Crystal record: Bi2CrIrO6 (P4mm)

Bi2CrIrO6 was modelled from Bi2FeCoO6 (P4mm) by replacing Fe by Cr, then replacing Co by Ir.

PBEsol: plane-wave DFT (VASP), gave the structure
SevenNet-0: machine-learned potential, relaxed for itself

Computing times, on virtual CPUs of a shared server
Method | k-points | One run
PBEsol (VASP) | 9×9×4 | 4.4 min on 2 CPUs
r2SCAN+rVV10 (VASP) | 9×9×4 | 9 min on 6 CPUs
SevenNet-0 | n/a | under 1 s on 1 CPU
One run is the wall time to compute the 10-atom cell from scratch, at fixed geometry with those k-points, plus any analysis of its bands, orbitals and charges, which differs between methods.

A machine-learned potential finds that this structure, once disturbed, distorts and gains at least 134 meV per atom. The density of states is a broadened average over interpolated bands, and can be 20% or more from the value at the Fermi level itself. The orbitals' densities at the program's own Fermi level add up to more than the PBEsol density of states. Two such values in three are over 10% too low, and some by half. PBEsol often misses the gap of magnetic compounds like this one. Bulk Bi2CrIrO6 was computed with parallel spins. At its relaxed geometry under PBEsol, one antiparallel start ends within 15 meV per magnetic atom, so the true order is left open.

The crystal is tetragonal (P4mm). Its primitive cell in POSCAR format:
Bi2CrIrO6
1.0
3.9092 0 0
0 3.9092 0
0 0 8.0174
O Cr Ir Bi
6 1 1 2
Direct
0.5 0.5 0.0644
0.5 0.5 0.5763
0 0.5 0.3654
0 0.5 0.8431
0.5 0 0.3654
0.5 0 0.8431
0.5 0.5 0.8148
0.5 0.5 0.318
0 0 0.0148
0 0 0.5383

At 0 K, SevenNet-0 finds it unstable, with imaginary vibration at the zone centre (down to 137i cm⁻¹).

Property | PBEsol | SevenNet-0
Formation energy (eV/atom) | −1.137 | n/a
Spin moment per atom (μB) | 0.29 | n/a
Volume per atom (Å³) | 12.25 | 12.98
Density of states at E_F (states/eV per atom) | 0.16 | n/a

It has no band gap in PBEsol, and the states at the Fermi level are mainly Ir d and Cr d.